Relaxed structures: AgC4N3

The amount of B in AgC4N3 was varied, by putting it in place of one N atom (site 2 of 2) in cells of 48 and 16 atoms. In each cell the atoms and the lattice relaxed.

B substituting for N (site 2 of 2) in AgC4N3 (Ima2), 5.56% B, relaxed in r2SCAN+D3(BJ) (doubtful):
48
Lattice="-8.481 -0.0818 0.0437 -0.1022 -10.3472 -0.0481 4.2221 5.2698 8.3796" pbc="T T T"
C -2.173 -4.105 0.644
C -6.355 -6.355 0.862
C -3.395 -3.728 1.194
C -0.961 -3.677 1.181
N -2.22 0.262 1.341
C -7.633 -6.665 1.355
C -5.157 -6.711 1.503
N -0.245 -6.801 1.639
N -4.441 -3.425 1.589
N 0.069 -3.323 1.576
N -6.312 -0.557 1.665
N -4.129 -6.969 1.979
C -2.221 -0.41 2.285
Ag -6.422 -3.429 2.406
C -6.387 0.136 2.587
Ag -2.112 -7.224 3.011
C -2.212 -1.191 3.443
C -6.532 1.026 3.699
N -2.162 -4.989 3.875
C -3.425 -1.587 4.001
C -0.982 -1.53 4.007
C 0.781 1.666 3.954
N 2.057 -4.654 4.208
B -0.552 2.036 4.155
N -4.463 -1.893 4.416
N 0.064 -1.8 4.424
C -5.352 1.27 4.46
C -2.157 -4.505 4.931
C 2.067 -5.343 5.142
N -4.423 1.446 5.119
Ag 2.052 -1.834 5.265
Ag -2.235 1.613 5.306
C -2.158 -3.907 6.196
C 2.081 -6.137 6.29
C -3.371 -3.608 6.811
C -0.953 -3.563 6.804
C 0.972 3.803 6.889
C 3.408 3.875 6.909
N 2.047 -0.519 7.103
N -2.049 0.267 7.068
N -4.397 -3.352 7.283
N 0.061 -3.262 7.277
N -0.062 3.492 7.305
N -4.028 3.532 7.376
Ag 2.093 -3.327 7.991
C 2.052 0.256 7.966
C -2.07 -0.35 8.051
Ag -2.033 3.427 8.078

B substituting for N (site 2 of 2) in AgC4N3 (Ima2), 5.56% B, relaxed in rVV10:
48
Lattice="-8.5676 -0.0421 0.0972 -0.0545 -10.3583 -0.0621 4.1879 5.2675 8.4122" pbc="T T T"
C -2.187 -4.029 0.713
C -6.383 -6.326 0.852
C -3.417 -3.67 1.277
C -0.972 -3.611 1.269
N -2.227 0.038 1.285
C -7.672 -6.586 1.366
C -5.18 -6.676 1.504
N -0.212 -6.717 1.609
N -6.291 -0.356 1.579
N -4.469 -3.372 1.686
N 0.065 -3.258 1.674
N -4.137 -6.927 1.974
C -2.245 -0.538 2.302
Ag -6.472 -3.416 2.455
C -6.406 0.287 2.543
Ag -2.088 -7.177 2.975
C -2.25 -1.219 3.531
C -6.594 1.122 3.701
C 0.776 1.675 3.912
N -2.199 -4.962 3.976
C -3.475 -1.568 4.113
C -1.018 -1.544 4.119
B -0.56 2.034 4.116
N -6.502 -4.926 4.188
N -4.527 -1.843 4.543
N 0.036 -1.807 4.547
C -5.423 1.37 4.488
C -2.21 -4.485 5.046
C 2.044 -5.501 5.083
N -4.486 1.54 5.155
Ag 2.059 -1.761 5.303
Ag -2.261 1.611 5.287
C 2.034 -6.22 6.291
C -2.219 -3.898 6.327
C -3.44 -3.597 6.945
C -1.005 -3.563 6.943
C 0.865 3.746 6.906
N -2.09 0.187 7.01
C 3.311 3.833 6.963
N 2.025 -0.362 7.11
N -0.181 3.438 7.322
N -4.476 -3.341 7.42
N 0.023 -3.274 7.415
N -4.205 3.556 7.506
Ag 2.083 -3.4 8.043
C -2.121 -0.381 8.032
C 2.015 0.373 8.019
Ag -2.164 3.48 8.083

B substituting for N (site 2 of 2) in AgC4N3 (Ima2), 5.56% B, relaxed in r2SCAN+D3(BJ)-ATM:
48
Lattice="-8.4764 -0.1401 0.0073 -0.1713 -10.5836 -0.0426 4.2903 5.4135 8.3281" pbc="T T T"
C -2.211 -4.252 0.604
C -6.384 -6.513 0.851
C -3.433 -3.854 1.139
C -1.001 -3.796 1.121
C -7.657 -6.847 1.343
N -2.274 0.344 1.384
C -5.184 -6.861 1.491
N -4.479 -3.537 1.524
N 0.026 -3.421 1.505
N -6.358 -0.685 1.648
N -0.268 -6.946 1.667
N -4.157 -7.113 1.97
Ag -6.472 -3.532 2.335
C -2.258 -0.378 2.29
C -6.414 0.033 2.552
Ag -2.15 -7.392 3.015
C -2.226 -1.212 3.409
C -6.537 0.95 3.645
N -2.165 -5.135 3.829
C 0.782 1.673 3.934
C -3.428 -1.652 3.96
C -0.988 -1.557 3.95
B -0.54 2.075 4.144
N 2.049 -4.64 4.216
N -4.457 -1.993 4.372
N 0.064 -1.828 4.352
C -5.35 1.192 4.396
C -2.144 -4.634 4.876
N -4.418 1.378 5.05
C 2.091 -5.374 5.114
Ag 2.037 -1.898 5.237
Ag -2.236 1.642 5.274
C -2.133 -4.022 6.134
C 2.129 -6.221 6.222
C -0.926 -3.656 6.723
C -3.342 -3.742 6.767
C -4.945 3.854 6.805
C 1.095 3.95 6.83
N -2.026 0.286 7.027
N 2.067 -0.62 7.101
N 0.089 -3.335 7.182
N -3.899 3.558 7.204
N -4.366 -3.508 7.255
N 0.067 3.641 7.26
C 2.079 0.2 7.922
Ag 2.105 -3.383 7.965
C -2.04 -0.347 8
Ag -1.924 3.487 7.984

B substituting for N (site 2 of 2) in AgC4N3 (Ima2), 16.7% B, relaxed in r2SCAN+D3(BJ) (doubtful):
16
Lattice="0.3291 -0.2289 -5.3973 -3.8905 -5.6852 -2.6844 -4.0954 5.648 -2.3775" pbc="T T T"
C -5.643 0.211 -8.284
C -5.886 1.054 -7.155
C -2.857 -1.649 -6.787
N -3.948 -1.733 -6.398
C -4.769 1.402 -6.344
Ag -1.725 1.485 -5.683
N -3.908 1.711 -5.64
Ag -5.646 -2.322 -5.035
C -2.996 -4.126 -4.481
N -1.718 -0.127 -4.219
B -4.26 -3.651 -4.14
N -5.818 -0.199 -3.837
C -4.814 4.057 -3.654
C -1.805 -0.643 -3.184
N -3.781 3.81 -3.19
C -1.909 -1.251 -1.933

B substituting for N (site 2 of 2) in AgC4N3 (Ima2), 16.7% B, relaxed in rVV10:
16
Lattice="0.3634 -0.2078 -5.4698 -3.8618 -5.6032 -2.6752 -4.1421 5.6374 -2.4079" pbc="T T T"
C -5.621 0.31 -8.361
C -5.88 1.129 -7.207
C -2.843 -1.596 -6.883
N -3.945 -1.666 -6.492
C -4.764 1.469 -6.379
Ag -1.677 1.513 -5.723
N -3.893 1.766 -5.666
Ag -5.642 -2.251 -5.075
C -2.958 -4.054 -4.499
N -1.691 -0.148 -4.274
B -4.224 -3.58 -4.156
N -5.813 -0.098 -3.864
C -4.872 4.051 -3.69
C -1.797 -0.649 -3.223
N -3.835 3.797 -3.216
C -1.918 -1.239 -1.957

B substituting for N (site 2 of 2) in AgC4N3 (Ima2), 16.7% B, relaxed in r2SCAN+D3(BJ)-ATM:
16
Lattice="0.2555 -0.2213 -5.2845 -4.0176 -5.95 -2.6698 -4.0805 5.8251 -2.3981" pbc="T T T"
C -5.815 0.112 -8.177
C -6.03 1.007 -7.081
C -2.929 -1.716 -6.666
N -4.02 -1.828 -6.284
C -4.903 1.351 -6.283
Ag -1.849 1.555 -5.614
N -4.035 1.668 -5.591
Ag -5.771 -2.472 -5.014
C -3.141 -4.303 -4.41
N -1.777 -0.063 -4.161
B -4.41 -3.813 -4.112
N -5.942 -0.347 -3.816
C -4.794 4.195 -3.682
N -3.757 3.942 -3.23
C -1.833 -0.622 -3.147
C -1.912 -1.283 -1.921
